Trigonal Ti3Nb2W2N7 from first principles

The starting structure is that of NbN (P-6m2), with 3/7 of the Nb replaced by Ti and 2/7 of the Nb replaced by W in one ordered arrangement.

Structure relaxed by r2SCAN in our DFT code. Relaxed separately: PBEsol (our DFT code), the machine-learned potential MACE-MPA-0 and the hybrid HSE06 (our DFT code).

Computing times, on virtual CPUs of a shared AMD EPYC server
Method | k-points | One run
r2SCAN (our DFT code) | 13×13×2 | 87 s on 1 CPU
r2SCAN (VASP) | 13×13×2 | not given
PBEsol (our DFT code) | 13×13×2 | 42 s on 1 CPU
r2SCAN+D3(BJ)-ATM+SOC (our DFT code) | 13×13×2 | 2.3 min on 4 CPUs
HSE06 (our DFT code) | 12×12×2 | 1.7 min on 8 CPUs
HSE03 (our DFT code) | 12×12×2 | 98 s on 8 CPUs
MACE-MPA-0 | n/a | under 1 s on 1 CPU
One run is the wall time to compute the 14-atom cell from scratch, at fixed geometry with those k-points, plus any analysis of its bands, orbitals and charges, which differs between methods.

HSE06 tends to make a metal's bands too wide and its moments too large, so a GGA is often nearer to measurement. The density of states is a broadened average over interpolated bands, and can be 20% or more from the value at the Fermi level itself.

Property | Method and value
Formation energy (eV/atom) | r2SCAN gives −1.245, PBEsol gives −1.272, MACE-MPA-0 gives −1.059, HSE06 gives −1.161
Bulk modulus (GPa) | PBEsol gives 327, MACE-MPA-0 gives 355
Density of states within 0.4 eV of E_F (states/eV per atom) | r2SCAN gives 0.36, PBEsol gives 0.38, HSE06 gives 0.26
Shear modulus (GPa) | PBEsol gives 217, MACE-MPA-0 gives 151

At 0 K, PBEsol finds no imaginary vibration at the zone centre.

The crystal is trigonal (P3m1). Its primitive cell in extended XYZ format, in Å:
14
Lattice="2.8894 0 0 -1.4447 2.5023 0 0 0 19.656" pbc="T T T"
N 1.445 0.834 19.571
N 1.445 0.834 2.852
N 1.445 0.834 5.704
N 1.445 0.834 8.37
N 1.445 0.834 11.191
N 1.445 0.834 14.06
N 1.445 0.834 16.873
Ti 0 0 4.231
Ti 0 0 9.851
Ti 0 0 15.403
Nb 0 0 1.444
Nb 0 0 12.626
W 0 0 7.039
W 0 0 18.207